Relaxed structures: Tl8SeS4Te3

One point defect at a time was put into Tl8SeS4Te3: Se-on-S antisite (site 1 of 3); Se-on-Te antisite (site 2 of 2). The perfect cell has 32 atoms. Its lattice was held, and the atoms relaxed.

A neutral Se-on-S antisite (site 1 of 3) in Tl8SeS4Te3 (Cmm2), 32-atom cell, relaxed in PBEsol (VASP):
32
Lattice="0 6.9728 0 0 0 11.453 11.2549 -3.4864 -5.7265" pbc="T T T"
S 8.376 0 -3.798
Tl 11.041 -1.741 -2.855
Tl 11.041 1.741 -2.855
Tl 5.82 -1.746 -2.849
Tl 5.82 1.746 -2.849
S 8.383 3.486 -1.907
Tl 8.36 -1.753 0.019
S 6.472 0 0.001
Se 10.405 0 0.007
Tl 2.978 1.776 -0.001
Tl 8.36 1.753 0.019
Te 0.634 3.486 -0.004
S 4.925 3.486 -0.001
Tl 2.978 5.197 -0.001
S 8.383 3.486 1.936
Te 2.835 0 2.26
Tl 5.757 -1.769 2.842
Tl 5.757 1.769 2.842
Tl 11.107 -1.764 2.863
Tl 11.107 1.764 2.863
Te 2.814 3.486 3.464
Se 8.394 0 3.678
Tl 8.351 -1.747 5.741
Te 0.64 0 5.716
S 4.929 0 5.712
Tl 2.987 1.71 5.724
Tl 8.351 1.747 5.741
Tl 2.987 5.262 5.724
S 6.454 3.486 5.76
Se 10.412 3.486 5.753
Te 2.859 3.486 7.986
Te 2.869 0 9.189

A neutral Se-on-Te antisite (site 2 of 2) in Tl8SeS4Te3 (Cmm2), 32-atom cell, relaxed in PBEsol (VASP):
32
Lattice="0 6.9728 0 0 0 11.453 11.2549 -3.4864 -5.7265" pbc="T T T"
S 8.378 0 -3.806
Tl 5.806 -1.748 -2.883
Tl 5.806 1.748 -2.883
Tl 11.075 -1.77 -2.804
Tl 11.075 1.77 -2.804
S 8.395 3.486 -1.915
Tl 8.368 -1.753 0
S 6.488 0 0
Se 10.416 0 0
Tl 2.957 1.78 0
Tl 8.368 1.753 0
Te 0.617 3.486 0
S 4.902 3.486 0
Tl 2.957 5.192 0
S 8.395 3.486 1.915
Te 2.865 0 2.255
Tl 11.075 -1.77 2.804
Tl 11.075 1.77 2.804
Tl 5.806 -1.748 2.883
Tl 5.806 1.748 2.883
Te 2.82 3.486 3.488
S 8.378 0 3.806
Tl 8.382 -1.734 5.727
Se 0.758 0 5.727
S 4.855 0 5.727
Tl 2.895 1.69 5.727
Tl 8.382 1.734 5.727
S 6.491 3.486 5.727
Se 10.421 3.486 5.727
Tl 2.895 5.282 5.727
Te 2.82 3.486 7.965
Te 2.865 0 9.198
